Tetragonal Sc4Ga3AlN8 from first principles

Sc4Ga3AlN8 was derived from In4Ga3AlN8 (P-4; itself made from Ga3AlN4 by substitution) by replacing In by Sc.

We optimised the atoms and lattice with plane-wave PBE in VASP, keeping the symmetry. For comparison we relaxed it with the machine-learned potential PET-MAD-S 1.6.

Computing times, on virtual CPUs of a shared server
Method | k-points | One run
PBE (VASP) | 6×6×3 | 4.1 min on 2 CPUs
PET-MAD-S 1.6 | n/a | under 1 s on 1 CPU
One run is the wall time to compute the 16-atom cell from scratch, at fixed geometry with those k-points, plus any analysis of its bands, orbitals and charges, which differs between methods.

The crystal is tetragonal (P-4). Its primitive cell in extended XYZ format, in Å:
16
Lattice="0 -4.7094 0 4.7094 0 0 0 0 9.3995" pbc="T T T"
N 3.618 -1.2 3.651
N 1.091 -3.509 3.651
N 1.14 -1.219 1.27
N 3.57 -3.491 1.27
N 3.491 -1.14 8.129
N 1.219 -3.57 8.129
N 1.2 -1.091 5.749
N 3.509 -3.618 5.749
Al 0 0 4.7
Ga 0 -2.355 2.463
Ga 2.355 0 6.936
Ga 2.355 -2.355 4.7
Sc 0 0 0
Sc 2.355 0 2.469
Sc 2.355 -2.355 0
Sc 0 -2.355 6.93

Sc has 4 N at 2.09 to 2.11 Å; Al has 4 N at 1.93 Å; Ga has 4 N at 1.98 to 2.01 Å.

Property | PBE | PET-MAD-S 1.6
Band gap (eV) | 2.54 | n/a
Formation energy (eV/atom) | −1.094 | −1.348
Volume per atom (Å³) | 13.03 | 12.72
Bulk modulus (GPa) | n/a | 163
Harmonic-mean electron mass (m_e) | 0.770 | n/a
Harmonic-mean hole mass (m_e) | 3.92 | n/a

In PBE the gap is indirect; the valence edge is mainly N p.

At 0 K, PET-MAD-S 1.6 finds no imaginary vibration in a supercell of 64 atoms.